Relaxed structures: Cd2SeTe

One point defect at a time was put into Cd2SeTe: Cd vacancy (site 3 of 6); Cd vacancy (site 5 of 6). The perfect cell has 24 atoms. Its lattice was held, and the atoms relaxed.

Cd2SeTe (Pmm2), relaxed in r2SCAN+D3(BJ)-ATM:
{"group": "Pmm2", "cell": {"a": 4.481, "b": 4.481, "c": 18.827}, "sites": [["Cd", "1a", 0, 0, 0.331], ["Cd", "1a", 0, 0, 0.6652], ["Cd", "1a", 0, 0, 0.9978], ["Cd", "1d", 0.5, 0.5, 0.1515], ["Cd", "1d", 0.5, 0.5, 0.5104], ["Cd", "1d", 0.5, 0.5, 0.8441], ["Se", "1b", 0, 0.5, 0.0743], ["Se", "1c", 0.5, 0, 0.5878], ["Se", "1c", 0.5, 0, 0.9213], ["Te", "1b", 0, 0.5, 0.4208], ["Te", "1b", 0, 0.5, 0.7546], ["Te", "1c", 0.5, 0, 0.2411]]}

A neutral Cd vacancy (site 3 of 6) in Cd2SeTe (Pmm2), 24-atom cell, relaxed in r2SCAN (doubtful: the cell, or its vacuum, may be too small for this result):
23
Lattice="4.4998 4.4998 0 -4.4998 4.4998 0 0 4.4998 18.9208" pbc="T T T"
Cd 0 9 0.124
Se 0 2.358 1.438
Se 0 6.641 1.438
Cd -2.25 6.75 2.92
Cd 2.25 6.75 2.92
Te -3.09 4.5 4.564
Te 3.09 4.5 4.564
Cd 0 4.5 7.527
Se 0 2.05 7.696
Se 0 6.949 7.696
Cd -2.25 6.75 9.197
Cd 2.25 6.75 9.197
Te -2.27 9 10.916
Te 2.27 9 10.916
Cd 0 4.5 12.643
Cd 0 9 12.584
Te 0 6.77 14.315
Te 0 11.229 14.315
Cd -2.25 6.75 16.008
Cd 2.25 6.75 16.008
Se -2.309 9 17.471
Se 2.309 9 17.471
Cd 0 9 18.786

A neutral Cd vacancy (site 3 of 6) in Cd2SeTe (Pmm2), 24-atom cell, relaxed in PBEsol (doubtful: the cell, or its vacuum, may be too small for this result):
23
Lattice="4.4571 4.457 0 -4.4571 4.457 0 0 4.457 18.7486" pbc="T T T"
Cd 0 8.914 0.137
Se 0 2.331 1.455
Se 0 6.583 1.455
Cd -2.229 6.686 2.934
Cd 2.229 6.686 2.934
Te -3.053 4.457 4.568
Te 3.053 4.457 4.568
Cd 0 4.457 7.461
Se 0 2.011 7.581
Se 0 6.903 7.581
Cd -2.229 6.686 9.084
Cd 2.229 6.686 9.084
Te -2.25 8.914 10.792
Te 2.25 8.914 10.792
Cd 0 8.914 12.45
Cd 0 4.457 12.511
Te 0 6.706 14.17
Te 0 11.122 14.17
Cd -2.229 6.686 15.856
Cd 2.229 6.686 15.856
Se -2.285 8.914 17.315
Se 2.285 8.914 17.315
Cd 0 8.914 18.638

A neutral Cd vacancy (site 3 of 6) in Cd2SeTe (Pmm2), 24-atom cell, relaxed in r2SCAN+D3(BJ)-ATM (doubtful: the cell, or its vacuum, may be too small for this result):
23
Lattice="4.4809 4.4809 0 -4.4809 4.4809 0 0 4.4809 18.8267" pbc="T T T"
Cd 0 8.962 0.148
Se 0 2.35 1.458
Se 0 6.611 1.458
Cd -2.24 6.721 2.942
Cd 2.24 6.721 2.942
Te -3.07 4.481 4.587
Te 3.07 4.481 4.587
Cd 0 4.481 7.426
Se 0 2.034 7.618
Se 0 6.927 7.618
Cd -2.24 6.721 9.12
Cd 2.24 6.721 9.12
Te -2.262 8.962 10.84
Te 2.262 8.962 10.84
Cd 0 8.962 12.505
Cd 0 4.481 12.569
Te 0 6.743 14.238
Te 0 11.181 14.238
Cd -2.24 6.721 15.932
Cd 2.24 6.721 15.932
Se -2.303 8.962 17.396
Se 2.303 8.962 17.396
Cd 0 8.962 18.706

A neutral Cd vacancy (site 5 of 6) in Cd2SeTe (Pmm2), 24-atom cell, spin-polarized, relaxed in r2SCAN:
23
Lattice="4.4998 4.4998 0 -4.4998 4.4998 0 0 4.4998 18.9208" pbc="T T T"
Se 0 2.256 1.457
Se 0 6.744 1.457
Cd -2.25 6.75 2.952
Cd 2.25 6.75 2.952
Te -2.258 4.5 4.682
Te 2.258 4.5 4.682
Cd 0 4.5 6.398
Cd 0 9 6.43
Se 0 2.263 7.91
Se 0 6.737 7.91
Cd -2.25 6.75 9.435
Cd 2.25 6.75 9.435
Te -2.066 9 11.158
Te 2.066 9 11.158
Cd 0 4.5 12.651
Te 0 6.929 14.153
Te 0 11.07 14.153
Cd -2.25 6.75 15.882
Cd 2.25 6.75 15.882
Se -2.261 9 17.402
Se 2.261 9 17.402
Cd 0 4.5 18.897
Cd 0 9 18.87

A neutral Cd vacancy (site 5 of 6) in Cd2SeTe (Pmm2), 24-atom cell, spin-polarized, relaxed in PBEsol:
23
Lattice="4.4571 4.457 0 -4.4571 4.457 0 0 4.457 18.7486" pbc="T T T"
Se 0 2.237 1.436
Se 0 6.677 1.436
Cd -2.229 6.686 2.93
Cd 2.229 6.686 2.93
Te -2.24 4.457 4.654
Te 2.24 4.457 4.654
Cd 0 4.457 6.355
Cd 0 8.914 6.401
Se 0 2.246 7.876
Se 0 6.668 7.876
Cd -2.229 6.686 9.396
Cd 2.229 6.686 9.396
Te -1.994 8.914 11.12
Te 1.994 8.914 11.12
Cd 0 4.457 12.538
Te 0 6.917 13.958
Te 0 10.911 13.958
Cd -2.229 6.686 15.687
Cd 2.229 6.686 15.687
Se -2.244 8.914 17.203
Se 2.244 8.914 17.203
Cd 0 4.457 18.708
Cd 0 8.914 18.67

A neutral Cd vacancy (site 5 of 6) in Cd2SeTe (Pmm2), 24-atom cell, spin-polarized, relaxed in r2SCAN+D3(BJ)-ATM:
23
Lattice="4.4809 4.4809 0 -4.4809 4.4809 0 0 4.4809 18.8267" pbc="T T T"
Se 0 2.248 1.445
Se 0 6.713 1.445
Cd -2.24 6.721 2.936
Cd 2.24 6.721 2.936
Te -2.251 4.481 4.663
Te 2.251 4.481 4.663
Cd 0 4.481 6.371
Cd 0 8.962 6.412
Se 0 2.257 7.885
Se 0 6.705 7.885
Cd -2.24 6.721 9.405
Cd 2.24 6.721 9.405
Te -2.034 8.962 11.128
Te 2.034 8.962 11.128
Cd 0 4.481 12.589
Te 0 6.924 14.058
Te 0 11 14.058
Cd -2.24 6.721 15.786
Cd 2.24 6.721 15.786
Se -2.255 8.962 17.302
Se 2.255 8.962 17.302
Cd 0 4.481 18.798
Cd 0 8.962 18.764
